Relaxed structures: CsC2O2

In CsC2O2, one C atom in 16 was replaced by B or N. All runs used one cell of 40 atoms, in which the atoms and the lattice relaxed.

CsC2O2 (C2/m), relaxed in r2SCAN+D3(BJ):
{"group": "C2/m", "cell": {"a": 10.955, "b": 7.021, "c": 4.773, "beta": 94.16}, "sites": [["C", "8j", 0.0475, 0.3949, 0.8979], ["Cs", "4i", 0.1551, 0, 0.3038], ["O", "8j", 0.1043, 0.2672, 0.7789]]}

B substituting for C in CsC2O2 (C2/m), 1 in 16, spin-polarized, relaxed in r2SCAN:
40
Lattice="-0.1807 7.0111 4.8593 -0.1166 -7.0176 4.8666 11.1174 -0.0549 -0.1016" pbc="T T T"
Cs 1.667 -0.012 1.434
Cs 9.292 -0.067 3.326
Cs 3.784 -3.522 3.387
Cs 3.709 3.461 3.396
O 6.645 -5.43 3.743
O 6.72 -1.8 3.687
O 6.513 1.697 3.729
O 6.56 5.327 3.742
O 1.067 -5.14 3.795
O 1.076 -1.874 3.786
O 1.01 1.868 3.753
O 1.023 5.14 3.755
B 6.025 -0.876 4.241
C 5.989 -6.322 4.325
C 5.938 0.741 4.277
C 0.369 2.768 4.34
C 0.375 4.245 4.341
C 5.915 6.229 4.321
C 0.422 -4.242 4.38
C 0.427 -2.766 4.377
C 10.409 2.716 5.249
C 4.896 -6.312 5.319
C 10.452 -4.292 5.28
C 10.461 -2.814 5.28
C 4.83 -0.772 5.341
C 4.863 0.702 5.289
C 10.413 4.193 5.251
C 4.82 6.239 5.315
O 9.766 1.817 5.839
O 9.774 5.092 5.842
O 4.251 -5.404 5.894
O 9.797 -5.184 5.863
O 9.82 -1.913 5.865
O 4.215 1.6 5.879
O 4.159 5.347 5.893
O 4.129 -1.565 5.989
Cs 7.121 -3.522 6.222
Cs 7.083 3.435 6.249
Cs 1.473 0.032 6.294
Cs 9.144 -0.047 8.2

B substituting for C in CsC2O2 (C2/m), 1 in 16, spin-polarized, relaxed in PBEsol:
40
Lattice="-0.1219 6.974 4.8026 -0.034 -6.9887 4.8234 11.1934 -0.0729 0.0635" pbc="T T T"
Cs 1.695 -0.018 1.423
Cs 3.862 -3.496 3.425
Cs 3.788 3.427 3.432
Cs 9.388 -0.087 3.45
O 6.854 -1.815 3.749
O 1.115 1.838 3.737
O 1.128 5.115 3.731
O 6.816 -5.412 3.822
O 1.173 -5.137 3.783
O 1.191 -1.865 3.763
O 6.632 1.686 3.773
O 6.698 5.275 3.814
C 0.511 -4.233 4.35
C 0.521 -2.755 4.341
B 6.137 -0.889 4.291
C 6.048 0.727 4.317
C 0.454 2.741 4.305
C 0.46 4.22 4.302
C 6.131 -6.302 4.381
C 6.03 6.182 4.368
C 4.999 -6.285 5.333
C 4.954 0.689 5.31
C 10.54 2.673 5.349
C 10.543 4.152 5.347
C 4.897 6.198 5.322
C 10.592 -4.294 5.39
C 10.605 -2.814 5.383
C 4.919 -0.786 5.361
O 4.33 -5.373 5.879
O 9.949 -1.906 5.949
O 4.289 1.589 5.887
O 9.877 1.773 5.923
O 9.884 5.055 5.919
O 4.211 5.308 5.881
O 9.917 -5.184 5.962
O 4.195 -1.58 5.994
Cs 7.28 -3.508 6.247
Cs 1.574 0.018 6.236
Cs 7.227 3.393 6.278
Cs 9.334 -0.068 8.28

B substituting for C in CsC2O2 (C2/m), 1 in 16, spin-polarized, relaxed in r2SCAN+D3(BJ):
40
Lattice="-0.2548 7.0155 4.7948 -0.2 -7.0199 4.7975 10.9481 -0.0484 -0.2853" pbc="T T T"
Cs 1.629 -0.008 1.417
Cs 9.08 -0.056 3.09
Cs 3.657 -3.525 3.249
Cs 3.585 3.468 3.257
O 6.559 -1.799 3.534
O 6.471 -5.428 3.585
O 6.353 1.695 3.57
O 6.394 5.335 3.579
O 0.983 -5.139 3.723
O 0.997 -1.873 3.719
O 0.93 1.874 3.686
O 0.946 5.146 3.695
B 5.864 -0.874 4.085
C 5.777 0.741 4.119
C 5.818 -6.322 4.166
C 5.753 6.237 4.163
C 0.339 -4.24 4.308
C 0.347 -2.765 4.307
C 0.291 2.774 4.275
C 0.298 4.25 4.278
C 10.202 -4.284 5.024
C 10.212 -2.807 5.026
C 10.162 2.727 4.999
C 10.165 4.203 5.001
C 4.703 0.704 5.131
C 4.728 -6.312 5.161
C 4.669 -0.771 5.182
C 4.662 6.246 5.16
O 9.547 -5.177 5.606
O 9.575 -1.905 5.613
O 9.521 1.827 5.587
O 9.526 5.102 5.591
O 4.086 -5.406 5.737
O 4.057 1.601 5.723
O 4.005 5.353 5.738
O 3.969 -1.564 5.83
Cs 6.92 -3.521 6.049
Cs 6.88 3.442 6.068
Cs 1.356 0.036 6.21
Cs 8.851 -0.039 7.897

B substituting for C in CsC2O2 (C2/m), 1 in 16, spin-polarized, relaxed in HSE06 (doubtful: it relaxed to a cell whose proportions differ from the given one's by over 8%):
40
Lattice="-0.0147 7.1081 4.7376 0.1234 -7.1329 4.7759 11.9534 -0.11 0.3905" pbc="T T T"
Cs 1.924 -0.042 1.47
Cs 4.157 -3.588 3.47
Cs 4.087 3.455 3.485
Cs 10.072 -0.111 3.665
O 1.439 -1.987 3.807
O 1.307 1.893 3.796
O 1.36 5.132 3.779
O 1.372 -5.223 3.851
O 7.452 -1.798 3.981
O 7.167 1.669 3.981
O 7.292 5.411 4.043
O 7.459 -5.593 4.054
C 0.71 -2.85 4.334
C 0.608 2.794 4.301
C 0.633 4.262 4.294
C 0.68 -4.317 4.354
C 6.721 -6.467 4.549
B 6.683 -0.9 4.461
C 6.558 0.72 4.481
C 6.571 6.306 4.525
C 5.51 -6.447 5.378
C 5.374 -0.802 5.427
C 5.395 0.663 5.376
C 5.362 6.325 5.359
C 11.454 -4.39 5.621
C 11.486 -2.922 5.601
C 11.38 2.707 5.562
C 11.404 4.175 5.557
O 4.786 -5.548 5.85
O 4.673 1.545 5.892
O 4.626 5.451 5.857
O 4.617 -1.598 5.99
O 10.723 -5.254 6.144
O 10.797 -2.011 6.102
O 10.654 1.832 6.075
O 10.709 5.076 6.066
Cs 1.906 -0.022 6.237
Cs 8.03 -3.595 6.415
Cs 7.951 3.448 6.443
Cs 10.153 -0.093 8.448

N substituting for C in CsC2O2 (C2/m), 1 in 16, spin-polarized, relaxed in r2SCAN:
40
Lattice="-0.18 6.9975 4.8328 -0.0941 -7.0021 4.8346 11.1378 -0.0768 -0.0758" pbc="T T T"
Cs 1.651 -0.024 1.396
Cs 3.778 -3.506 3.349
Cs 9.339 -0.128 3.337
Cs 3.709 3.418 3.381
O 6.68 -5.415 3.701
O 1.067 -5.152 3.731
O 6.566 -1.655 3.741
O 6.667 1.478 3.696
O 0.998 1.838 3.733
O 1.035 5.103 3.711
O 6.556 5.311 3.699
O 1.091 -1.885 3.752
C 0.429 -4.256 4.327
C 0.44 -2.78 4.336
C 0.351 2.744 4.305
C 0.368 4.221 4.295
C 6.019 0.708 4.403
N 6.161 -0.728 4.584
C 10.394 2.686 5.222
C 10.413 4.16 5.214
C 4.913 -6.294 5.261
C 10.485 -4.331 5.26
C 10.496 -2.854 5.266
C 4.897 0.744 5.338
C 4.806 6.23 5.253
C 4.967 -0.713 5.414
O 4.273 -5.392 5.847
O 9.831 -5.224 5.842
O 9.73 1.804 5.812
O 9.772 5.064 5.797
O 4.141 5.34 5.828
O 9.854 -1.956 5.855
O 4.351 -1.67 5.88
O 4.209 1.666 5.887
Cs 7.149 -3.546 6.194
Cs 1.555 0.007 6.241
Cs 7.046 3.512 6.264
Cs 9.17 -0.067 8.136
C 5.813 -0.784 9.103
C 5.831 0.692 9.105

N substituting for C in CsC2O2 (C2/m), 1 in 16, spin-polarized, relaxed in PBEsol:
40
Lattice="-0.1274 6.9631 4.7728 -0.0074 -6.9798 4.7943 11.2134 -0.1029 0.0877" pbc="T T T"
Cs 1.686 -0.032 1.392
Cs 3.859 -3.515 3.385
Cs 3.771 3.389 3.421
Cs 9.455 -0.143 3.457
O 1.173 -5.155 3.728
O 1.211 -1.881 3.731
O 6.809 1.455 3.737
O 1.086 1.804 3.723
O 1.139 5.076 3.687
O 6.845 -5.411 3.778
O 6.702 -1.684 3.791
O 6.686 5.253 3.776
C 6.156 -6.298 4.337
C 0.519 -4.25 4.302
C 0.535 -2.772 4.302
C 0.424 2.719 4.274
C 0.448 4.198 4.258
C 6.018 6.165 4.323
C 6.132 0.684 4.424
N 6.267 -0.755 4.609
C 5.025 -6.281 5.292
C 4.985 0.723 5.333
C 10.514 2.644 5.325
C 10.539 4.121 5.311
C 4.885 6.184 5.275
C 10.62 -4.341 5.369
C 10.637 -2.862 5.366
C 5.055 -0.736 5.416
O 4.195 5.297 5.833
O 4.361 -5.373 5.851
O 9.943 -5.229 5.94
O 9.978 -1.955 5.932
O 4.431 -1.695 5.881
O 4.286 1.648 5.87
O 9.824 1.767 5.899
O 9.88 5.032 5.87
Cs 7.29 -3.535 6.218
Cs 1.666 -0.013 6.183
Cs 7.179 3.458 6.283
Cs 9.355 -0.09 8.215

N substituting for C in CsC2O2 (C2/m), 1 in 16, spin-polarized, relaxed in r2SCAN+D3(BJ):
40
Lattice="-0.2479 7.0003 4.7834 -0.1692 -6.9979 4.7734 10.9691 -0.0721 -0.2446" pbc="T T T"
Cs 1.612 -0.019 1.376
Cs 9.133 -0.123 3.125
Cs 3.661 -3.5 3.231
Cs 3.594 3.422 3.261
O 6.519 -5.406 3.56
O 6.395 -1.646 3.596
O 6.501 1.486 3.553
O 6.402 5.318 3.561
O 0.986 -5.147 3.66
O 1.011 -1.879 3.691
O 0.922 1.843 3.672
O 0.96 5.109 3.657
C 0.277 2.748 4.246
C 0.296 4.224 4.24
C 0.352 -4.252 4.26
C 0.363 -2.777 4.274
C 5.863 0.716 4.268
N 6.006 -0.721 4.447
C 10.242 -4.325 5.027
C 10.254 -2.849 5.038
C 10.155 2.693 4.998
C 10.176 4.167 4.994
C 4.759 -6.289 5.122
C 4.659 6.234 5.122
C 4.75 0.753 5.213
C 4.816 -0.703 5.283
O 9.591 -5.22 5.607
O 9.616 -1.952 5.63
O 9.493 1.81 5.586
O 9.539 5.07 5.582
O 4.122 -5.388 5.712
O 4.196 -1.661 5.743
O 3.995 5.343 5.695
O 4.064 1.675 5.761
Cs 6.953 -3.54 6.04
Cs 6.851 3.52 6.112
Cs 1.448 0.013 6.165
Cs 8.899 -0.062 7.868
C 5.587 -0.774 8.908
C 5.605 0.702 8.913

N substituting for C in CsC2O2 (C2/m), 1 in 16, spin-polarized, relaxed in HSE06:
40
Lattice="-0.0011 7.0833 4.7654 0.0944 -7.0884 4.7713 11.8494 -0.0809 0.3687" pbc="T T T"
Cs 1.865 -0.035 1.449
Cs 4.121 -3.565 3.454
Cs 4.034 3.444 3.504
Cs 10.017 -0.105 3.659
O 1.344 -5.185 3.799
O 1.399 -1.945 3.818
O 1.261 1.882 3.795
O 1.322 5.121 3.769
O 7.287 1.459 3.94
O 7.324 -5.522 3.993
O 7.202 -1.65 3.97
O 7.197 5.408 3.996
C 0.655 -4.29 4.328
C 0.68 -2.822 4.335
C 0.567 2.786 4.303
C 0.596 4.254 4.292
C 6.602 -6.4 4.504
C 6.491 6.304 4.5
C 6.576 0.69 4.576
N 6.687 -0.732 4.742
C 5.42 -6.387 5.375
C 5.389 0.724 5.422
C 5.306 6.317 5.366
C 5.463 -0.729 5.489
C 11.273 4.2 5.546
C 11.334 -4.356 5.586
C 11.358 -2.887 5.59
C 11.241 2.733 5.553
O 4.717 -5.495 5.89
O 4.825 -1.682 5.921
O 4.658 1.632 5.927
O 4.58 5.439 5.871
O 10.613 -5.231 6.101
O 10.662 -1.992 6.109
O 10.513 1.867 6.075
O 10.585 5.101 6.067
Cs 1.965 -0.003 6.231
Cs 7.879 -3.547 6.381
Cs 7.802 3.536 6.461
Cs 10.046 -0.056 8.42
